Cs4IrCuC4 (P-3m1)

This crystal was built from Rb4IrCuC4 (P-3m1; itself made from Cs2PtC2 by substitution) by replacing Rb by Cs.

PBEsol: plane-wave DFT (VASP), gave the structure
HSE03: hybrid DFT (VASP), at the PBEsol geometry
MACE-MPA-0: machine-learned potential, relaxed for itself
r2SCAN: meta-GGA DFT (Quantum ESPRESSO), at the PBEsol geometry

Computing times, on virtual CPUs of a shared server
Method | k-points | One run
PBEsol (VASP) | 5×5×3 | not given
r2SCAN (Quantum ESPRESSO) | 5×5×3 | 10 min on 6 CPUs
HSE03 (VASP) | 3×3×2 | not given
MACE-MPA-0 | n/a | under 1 s on 1 CPU
One run is the wall time to compute the 10-atom cell from scratch, at fixed geometry with those k-points, plus any analysis of its bands, orbitals and charges, which differs between methods.

The HSE03 k-mesh misses a band edge, which was reached by a step of 0.17 eV along the PBEsol bands. Spin-orbit coupling is left out of the properties listed below, though the crystal holds Ir. The formation energy's elemental references include diamond-cubic C.

The crystal is trigonal (P-3m1). Its primitive cell in extended XYZ format, in Å:
10
Lattice="5.6338 0 0 -2.8169 4.879 0 0 0 10.1229" pbc="T T T"
C 0 0 1.821
C 0 0 3.104
C 0 0 7.019
C 0 0 8.302
Cu 0 0 0
Cs 0 3.253 1.745
Cs 2.817 1.626 3.875
Cs 0 3.253 6.248
Cs 2.817 1.626 8.378
Ir 0 0 5.061

Property | Method and value
Band gap (eV) | PBEsol gives 0.87, HSE03 gives 1.31, r2SCAN gives 0.97
Formation energy (eV/atom) | PBEsol gives 0.208, MACE-MPA-0 gives 0.106
Volume per atom (Å³) | PBEsol gives 27.82, MACE-MPA-0 gives 29.65
Harmonic-mean hole mass (m_e) | PBEsol gives 0.60

In PBEsol the gap is nearly direct; the valence edge is mainly Ir d and C p; the conduction edge is mainly C p and Cs d.

At 0 K, MACE-MPA-0 finds almost no stiffness against one strain. In PBEsol it is unstable against its elements.